Crystal record: Ta2WSiC4 (P3m1)

Ta2WSiC4 was derived from Ta2NbSiC4 (P3m1; itself made from SiC by substitution) by replacing Nb by W.

Method
We optimised the atoms and lattice with plane-wave r2SCAN in VASP, keeping the symmetry. We then ran the hybrid HSE06 (VASP) and RPA@r2SCAN (VASP) on the result. For comparison we relaxed it with PBEsol (VASP).

Computing times, on virtual CPUs of a shared Intel Xeon server
Method | k-points | One run
r2SCAN (VASP) | 13×13×3 | not given
r2SCAN (GPAW) | 13×13×3 | 2 min on 8 CPUs
PBEsol (VASP) | 13×13×3 | not given
MS-B86bl (VASP) | 13×13×3 | not given
rSCAN (VASP) | 13×13×3 | not given
HSE06 (VASP) | 14×14×4 | not given
RPA@r2SCAN (VASP) | n/a | not given
One run is the wall time to compute the 8-atom cell from scratch, at fixed geometry with those k-points, plus any analysis of its bands, orbitals and charges, which differs between methods. HSE06 (VASP) takes its exact exchange from every second k-point along each axis. The RPA's time for a cell covers about twenty starts of its program, on the primitive cell and several k-meshes, which count as one run.

The formation energy's elemental references include diamond-cubic C. The RPA's numerical error is about 5 meV per atom in a crystal with a clear gap and 15 in one without, or at times three times that, so it doesn't resolve smaller differences. HSE06 tends to make a metal's bands too wide and its moments too large, so a GGA is often nearer to measurement. The density of states is a broadened average over interpolated bands, and can be 20% or more from the value at the Fermi level itself.

Structure
The crystal is trigonal (P3m1). Its primitive cell in POSCAR format:
Ta2WSiC4
1.0
3.2538 0 0
-1.6269 2.8179 0
0 0 11.2379
C Si W Ta
4 1 1 2
Direct
0.6667 0.3333 0.7376
0.3333 0.6667 0.2599
0 0 0.5179
0 0 0.9977
0 0 0.6874
0.3333 0.6667 0.4358
0.6667 0.3333 0.9303
0 0 0.1854

Stability
At 0 K, the machine-learned potential PET-OMAD-S finds no imaginary vibration in a supercell of 32 atoms. In r2SCAN it is unstable against its elements.

Properties
Property | Method and value
Formation energy (eV/atom) | r2SCAN gives 0.079, PBEsol gives 0.197, RPA@r2SCAN gives 0.176
Volume per atom (Å³) | r2SCAN gives 12.88, PBEsol gives 12.72
Density of states at E_F (states/eV per atom) | r2SCAN gives 0.46, HSE06 gives 0.33, PBEsol gives 0.48

It has no band gap in r2SCAN, and the states at the Fermi level are mainly W d and Ta d. It has none in HSE06 either.